Relaxed structures from a DFT study of interstitial Pd in HfO2 (P21/c)

They can include metastable forms and reference structures, such as a clean host or a free molecule. Learned potentials proposed many of the starting structures, and made any amorphous part.

A periodic cell (Hf24O48Pd, charge +3, net moment 1 μB), relaxed in DD-RSH-CAM:
73
Lattice="5.9776 -5.1817 -5.2301 5.9776 5.1817 -5.2301 3.3847 0 10.4407" pbc="T T T"
O 8.43 0.86 -7.02
Hf 10.206 -0.167 -6.741
Hf 7.333 -2.784 -6.304
Hf 7.318 2.395 -6.256
O 9.016 -1.708 -6.077
O 10.859 1.265 -5.338
O 6.228 3.912 -5.158
O 6.186 -1.275 -5.098
O 11.304 -1.235 -5.133
O 7.996 -3.439 -4.449
O 8.047 1.726 -4.408
Hf 9.749 -2.377 -4.162
Hf 4.721 2.711 -4.125
Hf 9.757 2.825 -4.142
Hf 6.89 0.196 -3.686
Hf 11.955 0.189 -3.727
O 8.604 -0.862 -3.412
O 5.27 -3.848 -2.729
O 5.315 1.321 -2.714
O 10.459 1.353 -2.705
O 5.789 -1.337 -2.487
O 10.912 -1.311 -2.516
O 5.72 3.852 -2.53
O 7.577 -4.291 -1.821
O 2.485 0.865 -1.828
O 7.612 0.875 -1.81
O 12.768 0.867 -1.759
Hf 4.211 -0.206 -1.51
Hf 9.324 -0.174 -1.541
Hf 6.437 -2.778 -1.075
Hf 6.424 2.386 -1.095
O 3.052 -1.723 -0.79
O 8.204 -1.719 -0.782
O 8.135 3.483 -0.825
O 4.856 1.271 -0.122
O 9.943 1.302 -0.074
Pd 12.745 -0.007 -0.015
O 5.351 -1.244 0.113
O 10.578 -1.157 0.093
O 12.243 1.681 0.825
O 7.146 1.758 0.79
O 7.163 -3.437 0.851
Hf 8.858 2.82 1.027
Hf 8.845 -2.378 1.073
Hf 0.882 0.207 1.53
Hf 5.995 0.232 1.502
O 12.763 -0.857 1.739
Hf 10.838 0.244 1.729
O 2.59 -0.851 1.808
O 7.726 -0.832 1.817
O 7.755 4.36 1.783
O 9.606 -3.84 2.452
O 4.417 1.358 2.48
O 9.43 1.394 2.579
O 10.131 3.82 2.634
O 4.889 -1.3 2.706
O 9.96 -1.317 2.751
O 6.7 0.881 3.417
Hf 8.723 4.973 3.492
Hf 3.313 -0.169 3.678
Hf 8.364 -0.215 3.755
Hf 5.481 -2.689 4.122
Hf 5.521 2.363 4.087
O 7.321 3.507 4.371
O 7.235 -1.735 4.456
O 9.035 -3.977 5.094
O 4.016 1.307 5.093
O 9.113 1.25 5.146
O 4.476 -1.223 5.289
O 6.355 1.75 5.974
Hf 8.07 -2.347 6.338
Hf 5.224 0.238 6.683
O 6.885 -0.869 7.019

A periodic cell (Hf24O48Pd, charge +2), relaxed in DD-RSH-CAM:
73
Lattice="5.9776 -5.1817 -5.2301 5.9776 5.1817 -5.2301 3.3847 0 10.4407" pbc="T T T"
O 8.435 0.869 -7.032
Hf 10.114 -0.221 -6.706
Hf 7.229 -2.732 -6.325
Hf 7.251 2.355 -6.337
O 8.98 -1.742 -6.007
O 10.845 1.254 -5.32
O 6.215 -1.262 -5.155
O 11.316 -1.256 -5.108
O 6.132 3.908 -5.076
O 8.08 1.734 -4.47
O 8.013 -3.485 -4.397
Hf 9.809 -2.362 -4.138
Hf 9.831 2.725 -4.149
Hf 6.946 0.214 -3.769
Hf 12.009 0.191 -3.697
Hf 6.605 -4.994 -3.556
O 8.624 -0.878 -3.443
O 5.368 1.327 -2.789
O 5.202 -3.816 -2.668
O 10.433 1.315 -2.735
O 5.881 -1.372 -2.576
O 10.898 -1.352 -2.507
O 5.714 3.849 -2.455
O 7.565 -4.345 -1.821
O 2.582 0.88 -1.769
O 7.617 0.855 -1.847
O 12.727 0.864 -1.818
Hf 4.477 -0.194 -1.689
Hf 9.333 -0.223 -1.529
Hf 14.42 -0.222 -1.525
Hf 6.463 -2.811 -1.063
Hf 6.491 2.387 -1.091
O 3.07 -1.705 -0.85
O 8.171 -1.741 -0.814
O 8.184 3.473 -0.836
O 4.951 1.266 -0.169
O 9.987 1.256 -0.137
Pd 2.552 -0.005 -0.008
O 5.374 -1.267 0.058
O 10.457 -1.263 0.103
O 7.184 -3.47 0.799
O 7.205 1.731 0.781
O 12.272 1.737 0.781
Hf 8.901 -2.383 1.075
Hf 8.909 2.805 1.068
Hf 6.025 0.215 1.491
Hf 11.112 0.215 1.494
O 2.522 -0.888 1.753
O 7.717 -0.872 1.785
O 12.83 -0.859 1.811
O 7.746 4.308 1.814
O 9.602 -3.849 2.516
O 4.418 1.313 2.457
O 9.547 1.345 2.473
O 4.864 -1.339 2.681
O 10.011 -1.321 2.7
O 10.049 3.862 2.738
O 6.72 0.866 3.384
Hf 3.359 -0.185 3.692
Hf 8.435 -0.199 3.663
Hf 5.566 -2.806 4.12
Hf 5.557 2.371 4.128
O 7.283 -1.721 4.396
O 7.263 3.442 4.415
O 9.092 -3.922 5.139
O 3.993 1.243 5.1
O 9.128 1.249 5.074
O 4.497 -1.251 5.326
O 6.282 1.705 6.033
Hf 8.004 -2.377 6.259
Hf 7.976 2.788 6.288
Hf 5.13 0.179 6.734
O 6.903 -0.841 7.015

A periodic cell (Hf24O48Pd, charge +1, net moment 1 μB), relaxed in DD-RSH-CAM:
73
Lattice="5.9776 -5.1817 -5.2301 5.9776 5.1817 -5.2301 3.3847 0 10.4407" pbc="T T T"
O 8.602 0.95 -7.084
Hf 10.422 -0.218 -6.921
Hf 7.321 -2.813 -6.321
Hf 7.287 2.422 -6.3
O 9.115 -1.764 -6.091
O 10.944 1.256 -5.383
O 11.389 -1.272 -5.153
O 6.172 -1.28 -5.063
Pd 8.66 0.078 -5.133
O 6.235 3.937 -5.145
O 8.104 -3.456 -4.459
O 7.953 1.853 -4.281
Hf 9.838 -2.43 -4.143
Hf 9.795 2.829 -4.104
Hf 12.022 0.209 -3.725
Hf 6.695 0.174 -3.551
O 8.509 -0.984 -3.321
O 5.389 -3.864 -2.78
O 10.419 1.312 -2.752
O 5.249 1.343 -2.666
O 5.896 3.807 -2.564
O 10.899 -1.334 -2.526
O 5.745 -1.341 -2.442
O 7.643 -4.314 -1.824
O 2.492 0.85 -1.794
O 7.596 0.822 -1.773
O 12.737 0.87 -1.841
Hf 14.454 -0.201 -1.551
Hf 4.182 -0.225 -1.465
Hf 9.355 -0.224 -1.51
Hf 6.502 -2.803 -1.066
Hf 6.485 2.367 -1.056
O 3.042 -1.738 -0.753
O 8.19 -1.712 -0.761
O 8.2 3.44 -0.809
O 4.903 1.244 -0.077
O 10.002 1.247 -0.109
O 5.364 -1.26 0.145
O 10.499 -1.258 0.114
O 7.23 -3.463 0.805
O 7.212 1.713 0.815
O 12.312 1.687 0.766
Hf 8.934 -2.379 1.097
Hf 8.927 2.798 1.09
Hf 0.982 0.221 1.478
Hf 6.051 0.196 1.546
Hf 11.142 0.206 1.523
O 7.763 -0.88 1.838
O 12.896 -0.867 1.777
O 2.693 -0.817 1.805
O 7.752 4.311 1.798
O 9.588 -3.844 2.488
O 4.487 1.33 2.51
O 9.606 1.328 2.522
O 4.939 -1.347 2.744
O 10.046 3.845 2.723
O 10.076 -1.319 2.752
O 6.779 0.865 3.423
Hf 3.38 -0.21 3.72
Hf 8.478 -0.224 3.72
Hf 5.586 -2.818 4.134
Hf 5.603 2.375 4.137
O 7.288 -1.728 4.428
O 7.319 3.456 4.406
O 9.163 -3.924 5.082
O 9.126 1.249 5.139
O 4.042 1.258 5.111
O 4.507 -1.264 5.352
O 6.341 1.718 6.02
Hf 8.016 -2.398 6.296
Hf 8.058 2.791 6.269
Hf 5.17 0.208 6.743
O 6.874 -0.883 7.059

A periodic cell (Hf24O48Pd), relaxed in DD-RSH-CAM:
73
Lattice="5.9776 -5.1817 -5.2301 5.9776 5.1817 -5.2301 3.3847 0 10.4407" pbc="T T T"
O 8.523 0.878 -7.054
Hf 10.264 -0.259 -6.85
Hf 7.333 -2.821 -6.329
Hf 7.314 2.385 -6.303
O 9.111 -1.831 -6.133
O 10.939 1.233 -5.385
O 11.444 -1.326 -5.164
O 6.211 3.953 -5.151
O 6.214 -1.275 -5.098
O 8.094 -3.509 -4.498
Pd 9.185 0.279 -4.537
O 7.846 1.975 -4.289
Hf 9.805 -2.415 -4.186
Hf 12.013 0.198 -3.712
Hf 6.772 0.174 -3.634
O 8.42 -1.168 -3.256
O 5.346 -3.859 -2.761
O 5.282 1.325 -2.706
O 10.488 1.411 -2.7
O 5.836 3.822 -2.556
O 5.748 -1.337 -2.467
O 10.902 -1.31 -2.511
O 7.641 -4.282 -1.836
O 2.489 0.82 -1.819
O 7.64 0.835 -1.832
O 12.757 0.865 -1.832
Hf 14.462 -0.211 -1.554
Hf 9.338 -0.252 -1.512
Hf 4.204 -0.222 -1.502
Hf 6.48 -2.804 -1.075
Hf 6.485 2.369 -1.1
O 3.066 -1.745 -0.778
O 8.209 3.444 -0.835
O 8.154 -1.69 -0.723
O 4.914 1.23 -0.109
O 10.005 1.232 -0.114
O 5.354 -1.264 0.146
O 10.48 -1.268 0.108
O 7.223 -3.484 0.793
O 7.23 1.692 0.774
O 12.306 1.706 0.777
Hf 8.916 -2.385 1.1
Hf 3.782 -2.289 1.137
Hf 8.924 2.789 1.074
Hf 0.921 0.229 1.497
Hf 6.046 0.213 1.531
Hf 11.134 0.211 1.52
O 7.739 -0.893 1.837
O 12.867 -0.876 1.759
O 2.668 -0.78 1.811
O 7.745 4.292 1.797
O 9.585 -3.859 2.484
O 9.58 1.322 2.496
O 4.493 1.357 2.496
O 4.928 -1.289 2.746
O 10.056 -1.336 2.725
O 10.051 3.828 2.716
O 6.782 0.879 3.405
Hf 3.369 -0.185 3.712
Hf 8.48 -0.227 3.697
Hf 5.591 -2.806 4.133
Hf 5.604 2.378 4.132
O 7.302 -1.724 4.419
O 7.314 3.452 4.403
O 9.141 -3.918 5.088
O 9.122 1.232 5.103
O 4.037 1.262 5.104
O 4.504 -1.266 5.343
O 6.34 1.713 6.013
Hf 8.031 -2.399 6.293
Hf 8.066 2.792 6.271
Hf 5.172 0.199 6.737
O 6.878 -0.882 7.029

A periodic cell (Hf24O48Pd, charge -1, net moment 1 μB), relaxed in DD-RSH-CAM:
73
Lattice="5.9776 -5.1817 -5.2301 5.9776 5.1817 -5.2301 3.3847 0 10.4407" pbc="T T T"
O 8.438 0.863 -7.028
Hf 10.18 -0.204 -6.758
Hf 7.323 -2.839 -6.343
Hf 7.297 2.412 -6.339
O 9.02 -1.746 -6.036
O 10.821 1.251 -5.321
O 11.388 -1.251 -5.167
O 6.168 -1.166 -5.171
O 6.183 3.971 -5.135
O 8.002 1.814 -4.445
Hf 9.9 -2.433 -4.25
Hf 9.756 2.828 -4.136
Hf 6.889 0.293 -3.753
Hf 11.983 0.228 -3.721
O 8.844 -0.579 -3.598
Pd 7.561 -2.26 -3.366
O 5.327 1.36 -2.782
O 5.158 -3.914 -2.694
O 10.456 1.375 -2.719
O 10.929 -1.354 -2.534
O 5.603 -1.288 -2.45
O 5.763 3.844 -2.524
O 2.523 0.961 -1.989
O 7.622 0.854 -1.859
O 12.736 0.879 -1.844
O 7.55 -4.437 -1.712
Hf 9.357 -0.198 -1.574
Hf 14.446 -0.196 -1.562
Hf 4.145 -0.179 -1.535
Hf 6.404 -2.803 -1.083
Hf 6.481 2.388 -1.148
O 3.013 -1.676 -0.789
O 8.138 -1.669 -0.788
O 8.2 3.408 -0.817
O 4.964 1.271 -0.18
O 9.997 1.244 -0.146
O 5.32 -1.25 0.133
O 10.472 -1.26 0.076
O 2.346 1.32 0.501
O 7.179 -3.451 0.792
O 7.194 1.715 0.774
O 12.304 1.704 0.775
Hf 8.903 -2.369 1.05
Hf 8.893 2.801 1.067
Hf 6.038 0.194 1.504
Hf 11.122 0.21 1.502
Hf 0.9 0.256 1.557
O 7.732 -0.884 1.808
O 12.801 -0.897 1.805
O 7.724 4.313 1.781
O 2.587 -0.925 1.877
O 9.547 -3.852 2.454
O 4.477 1.311 2.452
O 9.556 1.335 2.458
O 4.938 -1.322 2.722
O 10.035 -1.348 2.688
O 10.023 3.863 2.697
O 6.771 0.882 3.378
Hf 3.347 -0.23 3.685
Hf 8.474 -0.207 3.674
Hf 5.594 -2.795 4.132
Hf 5.593 2.376 4.099
O 7.288 -1.71 4.414
O 7.284 3.489 4.391
O 9.133 -3.885 5.069
O 4.011 1.271 5.065
O 9.125 1.311 5.059
O 4.475 -1.262 5.313
O 6.338 1.711 5.941
Hf 8.053 -2.378 6.314
Hf 8.03 2.835 6.274
Hf 5.147 0.227 6.68
O 6.802 -0.888 7.005

A periodic cell (Hf24O48Pd, charge -2), relaxed in DD-RSH-CAM:
73
Lattice="5.9776 -5.1817 -5.2301 5.9776 5.1817 -5.2301 3.3847 0 10.4407" pbc="T T T"
O 8.431 0.849 -7.019
Hf 10.193 -0.208 -6.757
Hf 7.294 2.414 -6.34
Hf 7.335 -2.842 -6.242
O 9.017 -1.743 -6.01
O 10.82 1.245 -5.316
O 11.374 -1.257 -5.162
O 6.116 -1.099 -5.181
O 6.187 3.981 -5.145
O 7.993 1.82 -4.445
Hf 9.852 -2.486 -4.243
Hf 4.697 -2.369 -4.1
Hf 9.762 2.824 -4.124
Hf 11.972 0.217 -3.723
Hf 6.872 0.318 -3.747
O 8.848 -0.54 -3.583
Pd 7.517 -2.19 -3.398
O 5.327 1.388 -2.784
O 5.147 -3.904 -2.669
O 10.458 1.379 -2.711
O 10.918 -1.362 -2.534
O 5.763 3.86 -2.523
O 5.591 -1.251 -2.4
O 2.535 1.066 -2.09
O 7.623 0.873 -1.853
O 12.729 0.871 -1.846
O 7.552 -4.462 -1.687
Hf 9.35 -0.196 -1.577
Hf 14.455 -0.188 -1.569
Hf 4.059 -0.132 -1.484
Hf 6.398 -2.816 -1.107
Hf 6.48 2.408 -1.149
O 3.015 -1.703 -0.791
O 8.131 -1.677 -0.808
O 8.205 3.404 -0.798
O 5.012 1.277 -0.18
O 10.002 1.242 -0.138
O 10.466 -1.265 0.081
O 5.311 -1.26 0.159
O 2.521 1.021 0.291
O 7.167 -3.452 0.787
O 7.212 1.708 0.784
O 12.312 1.7 0.791
Hf 8.899 -2.379 1.057
Hf 8.898 2.799 1.073
Hf 6.04 0.189 1.494
Hf 11.121 0.202 1.512
Hf 0.982 0.327 1.531
O 7.729 -0.893 1.801
O 12.792 -0.906 1.815
O 7.714 4.305 1.774
O 2.589 -0.963 1.919
O 9.516 -3.875 2.437
O 4.469 1.287 2.452
O 9.557 1.332 2.463
O 10.026 -1.358 2.697
O 4.952 -1.327 2.738
O 10.026 3.862 2.693
O 6.769 0.888 3.361
Hf 3.354 -0.244 3.697
Hf 8.469 -0.205 3.666
Hf 5.607 -2.8 4.146
Hf 5.597 2.38 4.089
O 7.28 -1.706 4.422
O 7.276 3.506 4.386
O 9.098 -3.899 5.059
O 4.016 1.277 5.062
O 9.117 1.34 5.052
O 4.477 -1.262 5.313
O 6.363 1.704 5.895
Hf 8.044 2.858 6.267
Hf 5.154 0.25 6.666
O 6.789 -0.888 7.031

A periodic cell (Hf24O48Pd, charge +2), relaxed in HSE06:
73
Lattice="5.9776 -5.1817 -5.2301 5.9776 5.1817 -5.2301 3.3847 0 10.4407" pbc="T T T"
O 8.573 0.895 -6.999
Hf 10.469 -0.188 -6.912
Hf 7.253 -2.823 -6.327
Hf 7.235 2.456 -6.321
O 9.063 -1.705 -6.082
O 10.931 1.275 -5.387
O 11.369 -1.257 -5.166
Pd 8.539 0.005 -5.228
O 6.145 -1.267 -5.071
O 6.231 3.93 -5.149
O 8.082 -3.428 -4.448
O 8.014 1.714 -4.373
Hf 9.842 -2.449 -4.137
Hf 12.011 0.224 -3.731
O 8.504 -0.887 -3.459
Hf 6.609 0.194 -3.547
O 5.373 -3.844 -2.78
O 10.394 1.32 -2.76
O 5.2 1.376 -2.657
O 5.9 3.811 -2.572
O 5.725 -1.331 -2.45
O 10.862 -1.331 -2.545
O 7.616 -4.335 -1.824
O 7.566 0.83 -1.797
O 2.46 0.87 -1.78
O 12.699 0.861 -1.825
Hf 14.425 -0.193 -1.558
Hf 4.147 -0.217 -1.466
Hf 9.348 -0.182 -1.524
Hf 6.499 -2.789 -1.086
Hf 6.47 2.375 -1.055
O 3.017 -1.746 -0.779
O 8.202 -1.717 -0.839
O 8.19 3.432 -0.821
O 4.868 1.259 -0.08
O 9.969 1.25 -0.118
O 5.36 -1.246 0.125
O 10.493 -1.242 0.1
O 7.205 -3.43 0.803
O 7.184 1.733 0.823
O 12.26 1.72 0.821
Hf 3.846 -2.353 1.098
Hf 8.922 -2.369 1.077
Hf 8.913 2.807 1.085
Hf 0.975 0.223 1.468
Hf 6.038 0.2 1.54
Hf 11.113 0.188 1.506
O 2.663 -0.862 1.782
O 7.764 -0.854 1.806
O 12.894 -0.826 1.782
O 7.736 4.329 1.778
O 9.545 -3.828 2.484
O 4.455 1.322 2.509
O 9.601 1.338 2.527
O 4.939 -1.347 2.728
O 10.068 -1.313 2.744
O 10.03 3.867 2.703
O 6.749 0.861 3.433
Hf 3.366 -0.217 3.709
Hf 8.45 -0.217 3.713
Hf 5.564 -2.807 4.136
Hf 5.571 2.381 4.13
O 7.278 -1.743 4.409
O 7.299 3.458 4.39
O 9.125 -3.928 5.088
O 4.008 1.261 5.104
O 9.094 1.265 5.147
O 4.498 -1.255 5.337
O 6.297 1.753 6.032
Hf 7.984 -2.387 6.296
Hf 8.015 2.814 6.266
Hf 5.139 0.227 6.732
O 6.865 -0.842 7.038

A periodic cell (Hf24O48Pd, charge +2), relaxed in DD-RSH-CAM:
73
Lattice="5.9776 -5.1817 -5.2301 5.9776 5.1817 -5.2301 3.3847 0 10.4407" pbc="T T T"
O 8.569 0.888 -6.99
Hf 10.464 -0.188 -6.911
Hf 7.26 -2.82 -6.329
Hf 7.238 2.457 -6.317
O 9.056 -1.696 -6.07
O 10.936 1.274 -5.391
O 11.361 -1.26 -5.165
Pd 8.539 0.005 -5.228
O 6.139 -1.266 -5.068
O 6.223 3.927 -5.146
O 8.088 -3.439 -4.46
O 8.021 1.705 -4.387
Hf 9.839 -2.45 -4.141
Hf 9.817 2.827 -4.13
Hf 12.011 0.222 -3.732
O 8.509 -0.88 -3.468
Hf 6.614 0.194 -3.548
O 5.377 -3.849 -2.781
O 10.404 1.32 -2.764
O 5.21 1.372 -2.66
O 5.89 3.816 -2.569
O 10.851 -1.333 -2.542
O 5.723 -1.327 -2.448
O 7.624 -4.322 -1.837
O 7.573 0.841 -1.81
O 2.467 0.878 -1.794
O 12.707 0.873 -1.84
Hf 14.422 -0.191 -1.559
Hf 4.145 -0.214 -1.468
Hf 9.345 -0.179 -1.53
Hf 6.499 -2.788 -1.084
Hf 6.472 2.377 -1.054
O 3.011 -1.734 -0.767
O 8.194 -1.705 -0.829
O 8.182 3.445 -0.807
O 4.876 1.262 -0.082
O 9.979 1.251 -0.122
O 5.348 -1.249 0.13
O 10.483 -1.243 0.104
O 7.213 -3.442 0.79
O 7.192 1.721 0.808
O 12.269 1.708 0.81
Hf 8.919 -2.371 1.076
Hf 8.91 2.805 1.084
Hf 0.977 0.221 1.469
Hf 6.041 0.198 1.541
Hf 11.116 0.185 1.513
O 2.656 -0.869 1.796
O 7.756 -0.866 1.82
O 12.888 -0.837 1.795
O 7.726 4.317 1.792
O 9.555 -3.83 2.48
O 4.464 1.321 2.504
O 9.611 1.339 2.523
O 4.928 -1.345 2.731
O 10.057 -1.313 2.747
O 10.02 3.867 2.709
O 6.759 0.872 3.419
Hf 3.364 -0.215 3.71
Hf 8.45 -0.215 3.713
Hf 5.567 -2.805 4.136
Hf 5.575 2.383 4.129
O 7.271 -1.731 4.424
O 7.291 3.47 4.405
O 9.137 -3.926 5.082
O 4.018 1.263 5.101
O 9.102 1.267 5.146
O 4.489 -1.257 5.342
O 6.305 1.741 6.018
Hf 7.984 -2.388 6.296
Hf 8.013 2.811 6.267
Hf 5.143 0.223 6.733
O 6.858 -0.855 7.051

A periodic cell (Hf24O48Pd, charge +3, atomic moments summing to 1 μB), relaxed in r2SCAN:
73
Lattice="5.9776 -5.1817 -5.2301 5.9776 5.1817 -5.2301 3.3847 0 10.4407" pbc="T T T"
O 8.421 0.87 -7.016
Hf 10.099 -0.218 -6.697
O 8.97 -1.74 -6.004
O 10.83 1.25 -5.301
O 6.217 -1.221 -5.157
O 11.312 -1.266 -5.105
O 6.308 4.005 -5.125
O 8.077 1.754 -4.461
O 7.988 -3.469 -4.367
Hf 9.804 -2.343 -4.108
Hf 9.831 2.721 -4.131
Hf 6.946 0.242 -3.76
Hf 12.006 0.203 -3.691
Hf 6.59 -4.941 -3.493
O 8.621 -0.858 -3.443
O 5.35 1.346 -2.766
O 10.415 1.324 -2.721
O 5.174 -3.784 -2.641
O 5.887 -1.365 -2.579
O 10.917 -1.337 -2.498
O 5.717 3.86 -2.463
O 7.557 -4.332 -1.779
O 2.556 0.894 -1.774
O 7.597 0.854 -1.819
O 12.715 0.863 -1.799
Hf 4.471 -0.204 -1.721
Hf 14.438 -0.175 -1.552
Hf 9.329 -0.211 -1.515
Hf 6.473 2.397 -1.085
Hf 6.452 -2.788 -1.032
O 3.08 -1.706 -0.873
O 8.162 3.464 -0.861
O 8.173 -1.734 -0.811
O 4.802 1.223 -0.12
O 9.958 1.271 -0.128
Pd 2.519 -0.006 -0.005
O 5.372 -1.261 0.067
O 10.476 -1.243 0.104
O 7.174 -3.442 0.831
O 7.127 1.753 0.792
O 12.251 1.77 0.803
Hf 8.895 -2.354 1.082
Hf 8.888 2.808 1.066
Hf 5.996 0.208 1.527
Hf 11.104 0.234 1.492
O 2.523 -0.88 1.78
O 7.712 -0.84 1.786
O 12.843 -0.821 1.795
O 7.747 4.33 1.794
O 9.579 -3.827 2.516
O 4.397 1.335 2.495
O 9.518 1.357 2.478
O 4.871 -1.332 2.696
O 10.016 -1.302 2.699
O 10.06 3.867 2.706
O 6.707 0.879 3.42
Hf 3.366 -0.171 3.709
Hf 8.427 -0.179 3.672
Hf 5.56 -2.801 4.129
Hf 10.591 -2.698 4.114
Hf 5.569 2.403 4.143
Hf 10.626 2.36 4.084
O 7.277 -1.712 4.383
O 7.345 3.452 4.425
O 9.069 -3.889 5.15
O 4.007 1.263 5.116
O 9.115 1.297 5.088
O 4.474 -1.233 5.32
O 6.289 1.755 6.083
Hf 7.998 -2.361 6.247
Hf 7.978 2.805 6.3
Hf 5.109 0.194 6.731
O 6.899 -0.811 6.989

A periodic cell (Hf24O48Pd, charge +1, atomic moments summing to 1 μB), relaxed in r2SCAN:
73
Lattice="5.9776 -5.1817 -5.2301 5.9776 5.1817 -5.2301 3.3847 0 10.4407" pbc="T T T"
O 8.389 0.802 -7.026
Hf 10.112 -0.222 -6.715
Hf 7.227 -2.755 -6.324
O 8.972 -1.737 -6.023
O 10.825 1.242 -5.319
O 6.199 -1.244 -5.157
O 11.305 -1.252 -5.11
O 6.128 3.925 -5.085
O 8.043 1.748 -4.472
O 7.961 -3.42 -4.371
Hf 9.786 2.759 -4.164
Hf 9.756 -2.366 -4.15
Hf 6.904 0.228 -3.769
Hf 11.976 0.207 -3.706
Hf 6.644 -4.957 -3.54
O 8.604 -0.842 -3.459
O 5.339 1.349 -2.792
O 5.184 -3.8 -2.672
O 10.398 1.337 -2.745
O 5.852 -1.342 -2.567
O 10.878 -1.339 -2.517
O 5.709 3.864 -2.458
O 2.582 0.99 -1.923
O 7.554 -4.32 -1.787
O 7.597 0.873 -1.84
O 12.695 0.862 -1.808
Hf 4.397 -0.167 -1.677
Hf 9.309 -0.212 -1.54
Hf 14.409 -0.211 -1.532
Hf 6.413 -2.789 -1.066
Hf 6.461 2.4 -1.093
O 3.162 -1.891 -0.986
O 8.143 -1.727 -0.83
O 8.15 3.485 -0.804
O 4.918 1.288 -0.171
Pd 2.4 -0.126 -0.133
O 9.956 1.263 -0.146
O 10.445 -1.255 0.092
O 5.362 -1.245 0.069
O 7.152 -3.442 0.813
O 7.183 1.741 0.793
O 12.245 1.755 0.8
Hf 8.877 -2.371 1.068
Hf 8.892 2.821 1.072
Hf 5.999 0.23 1.487
Hf 11.093 0.214 1.485
O 7.705 -0.854 1.768
O 12.816 -0.853 1.783
O 7.725 4.325 1.8
O 2.482 -0.958 1.852
O 9.543 -3.848 2.502
O 4.387 1.32 2.453
O 9.523 1.347 2.463
O 4.88 -1.328 2.682
O 9.999 -1.331 2.692
O 10.047 3.866 2.723
O 6.706 0.869 3.384
Hf 3.337 -0.207 3.683
Hf 8.427 -0.202 3.661
Hf 5.545 -2.801 4.115
Hf 10.652 2.343 4.077
Hf 5.539 2.378 4.105
O 7.268 -1.723 4.378
O 7.253 3.452 4.383
O 9.052 -3.909 5.129
O 3.964 1.257 5.089
O 9.097 1.256 5.063
O 4.485 -1.244 5.312
O 6.276 1.729 5.98
Hf 7.99 -2.358 6.268
Hf 7.973 2.806 6.273
Hf 5.116 0.228 6.706
O 6.884 -0.807 6.964

A periodic cell (Hf24O48Pd, charge -1, atomic moments summing to 0.9 μB), relaxed in r2SCAN:
73
Lattice="5.9776 -5.1817 -5.2301 5.9776 5.1817 -5.2301 3.3847 0 10.4407" pbc="T T T"
O 8.494 0.917 -7.059
Hf 10.232 -0.221 -6.775
Hf 7.307 -2.827 -6.312
Hf 7.274 2.391 -6.282
O 9.088 -1.856 -6.156
O 11.024 1.293 -5.398
O 11.49 -1.319 -5.162
O 6.191 -1.284 -5.08
O 6.191 3.97 -5.138
O 8.066 -3.506 -4.49
Pd 9.073 0.342 -4.485
Hf 9.769 -2.337 -4.19
O 7.78 2.027 -4.242
Hf 11.969 0.211 -3.722
Hf 6.723 0.159 -3.608
O 8.323 -1.266 -3.141
O 5.327 -3.84 -2.754
O 5.233 1.344 -2.687
O 10.466 1.43 -2.679
O 10.895 -1.296 -2.486
O 5.825 3.841 -2.534
O 5.704 -1.326 -2.441
O 7.642 -4.271 -1.823
O 2.454 0.806 -1.795
O 7.611 0.835 -1.809
O 12.73 0.874 -1.812
Hf 4.182 -0.207 -1.475
Hf 9.32 -0.246 -1.509
Hf 14.431 -0.206 -1.545
Hf 6.506 -2.776 -1.083
Hf 6.453 2.381 -1.1
O 3.042 -1.748 -0.778
O 8.204 3.444 -0.841
O 8.144 -1.644 -0.654
O 9.976 1.244 -0.101
O 4.887 1.25 -0.101
O 10.486 -1.26 0.129
O 5.347 -1.231 0.155
O 7.234 -3.47 0.828
O 7.214 1.703 0.792
O 12.283 1.718 0.795
Hf 8.902 -2.359 1.136
Hf 3.775 -2.289 1.129
Hf 8.903 2.805 1.083
Hf 0.897 0.241 1.511
Hf 6.009 0.246 1.541
Hf 11.112 0.224 1.533
O 12.845 -0.851 1.778
O 2.66 -0.765 1.809
O 7.725 4.301 1.8
O 7.712 -0.871 1.861
O 9.557 -3.851 2.502
O 9.538 1.334 2.51
O 4.465 1.382 2.509
O 10.035 3.833 2.73
O 4.932 -1.28 2.76
O 10.044 -1.321 2.751
O 6.755 0.89 3.436
Hf 3.367 -0.182 3.714
Hf 8.456 -0.218 3.718
Hf 5.568 -2.799 4.146
Hf 5.572 2.39 4.146
O 7.281 -1.719 4.424
O 7.292 3.459 4.414
O 9.093 -3.915 5.096
O 9.079 1.238 5.12
O 4.009 1.271 5.12
O 4.499 -1.253 5.357
O 6.312 1.734 6.048
Hf 8.009 -2.393 6.313
Hf 8.041 2.824 6.307
Hf 5.148 0.214 6.749
O 6.854 -0.868 7.029
